Triclinic CuBiS from first principles

The starting structure is a calculated one from the Alexandria database (agm005694980).

We optimised the atoms and lattice with plane-wave r2SCAN in our DFT code. For comparison we relaxed it with PBEsol (our DFT code), the machine-learned potential PET-OMat-S and r2SCAN+D3(BJ)-ATM (our DFT code).

Computing times, on virtual CPUs of a shared AMD EPYC server
Method | k-points | One run
r2SCAN (our DFT code) | 10×7×6 | 3.2 min on 1 CPU
r2SCAN (VASP) | 10×7×6 | not given
PBEsol (our DFT code) | 10×7×6 | 2.2 min on 1 CPU
TM (VASP) | 10×7×6 | not given
r2SCAN+D3(BJ)-ATM (our DFT code) | 10×7×6 | 1.7 min on 1 CPU
HSE06 (our DFT code) | 10×7×6 | 2.5 min on 8 CPUs
PET-OMat-S | n/a | under 1 s on 1 CPU
One run is the wall time to compute the 6-atom cell from scratch, at fixed geometry with those k-points, plus any analysis of its bands, orbitals and charges, which differs between methods.

The formation energy's elemental references include the S8 molecule. The density of states is a broadened average over interpolated bands, and can be 20% or more from the value at the Fermi level itself.

Property | Method and value
Formation energy (eV/atom) | r2SCAN gives −0.177, PBEsol gives −0.136, PET-OMat-S gives −0.110, r2SCAN+D3(BJ)-ATM gives −0.195
Volume per atom (Å³) | r2SCAN gives 23.93, PBEsol gives 22.71, PET-OMat-S gives 23.90, r2SCAN+D3(BJ)-ATM gives 23.33
Bulk modulus (GPa) | PET-OMat-S gives 29
Density of states at E_F (states/eV per atom) | r2SCAN gives 0.13, PBEsol gives 0.16, r2SCAN+D3(BJ)-ATM gives 0.11
Highest phonon at Γ (cm⁻¹) | PBEsol gives 326, PET-OMat-S gives 301

It has no band gap in r2SCAN, and the states at the Fermi level are mainly Bi p, S p and Cu d.

At 0 K, PBEsol finds almost no stiffness against one strain.

Triclinic, P1 (No. 1), with a = 4.071 Å, b = 5.827 Å, c = 6.304 Å, α = 97.0°, β = 90.9°, γ = 104.4°
S (0.630, 0.576, 0.419), (0.102, 0.455, 0.905)
Cu (0.619, 0.515, 0.767), (0.121, 0.570, 0.264)
Bi (0.964, 0.013, 0.005), (0.499, 0.085, 0.368)